NbPt2S3Te3 (Cm)

This crystal was modelled from VPt2Se3Te3 (Cm; itself made from PtSe2 by substitution) by replacing V by Nb, then replacing Se by S.

We optimised the atoms and lattice with plane-wave r2SCAN+rVV10 in VASP, keeping the symmetry. We then ran the hybrid HSE06 (VASP) and HLE17 (VASP) on the result. For comparison we relaxed it with rev-vdW-DF2 (VASP).

Computing times, on virtual CPUs of a shared Intel Xeon server
Method | k-points | One run
r2SCAN+rVV10 (VASP) | 8×5×8 | not given
rev-vdW-DF2 (VASP) | 8×5×8 | not given
HLE17 (VASP) | 8×5×8 | not given
HSE06 (VASP) | 8×6×8 | not given
PBEsol+DMFT (w2dynamics) | 10×6×10 | 25 min on 8 CPUs
One run is the wall time to compute the 9-atom cell from scratch, at fixed geometry with those k-points, plus any analysis of its bands, orbitals and charges, which differs between methods. HSE06 (VASP) takes its exact exchange from every second k-point along each axis. DMFT's k-points and times are for primitive cells, which can have fewer atoms, and one run covers its bands and all the iterations of its loop.

The formation energy's elemental references include the S8 molecule. HSE06 tends to make a metal's bands too wide and its moments too large, so a GGA is often nearer to measurement. HLE17 is the meta-GGA TPSS with its exchange raised by a quarter and its correlation halved, for band gaps. The density of states is a broadened average over interpolated bands, and can be 20% or more from the value at the Fermi level itself. The k-mesh alone can make changes of about 3% in the density of states, so its trend here is hardly resolved.

The crystal is monoclinic (Cm). Its primitive cell in JSON:
{"lattice_angstrom": [[0.0, 3.672, 0.0], [-0.0566, 0.0, 6.3172], [9.3063, -1.836, -0.1145]], "species": ["Nb", "S", "S", "S", "Te", "Te", "Te", "Pt", "Pt"], "fractional": [[0.9731, 0.0195, 0.9462], [0.443, 0.2595, 0.8861], [0.7875, 0.2022, 0.575], [0.2303, 0.8068, 0.4605], [0.5548, 0.7721, 0.1096], [0.8786, 0.6986, 0.7572], [0.1141, 0.2351, 0.2282], [0.3431, 0.0055, 0.6862], [0.6755, 0.0007, 0.351]]}

Property | r2SCAN+rVV10 | HSE06 | rev-vdW-DF2 | HLE17
Formation energy (eV/atom) | −0.464 | n/a | −0.414 | n/a
Volume per atom (Å³) | 23.98 | n/a | 23.53 | n/a
Density of states within 0.4 eV of E_F (states/eV per atom) | 0.50 | 0.31 | 0.54 | 0.57

It has no band gap in r2SCAN+rVV10, and the states at the Fermi level are mainly Pt d, Nb d and S p. It has none in HSE06 either. Dynamical mean-field theory (PBEsol+DMFT in w2dynamics; U = 3 eV and J = 0.48 eV on Nb d; a static U of 3 eV on S p and 2 eV on Te p) describes the paramagnet at 600 K. Such results depend on U and J, and some true Mott insulators stay metals. The paramagnet is a Fermi liquid. It has a mass enhancement of 1.1 and no large unscreened d moment.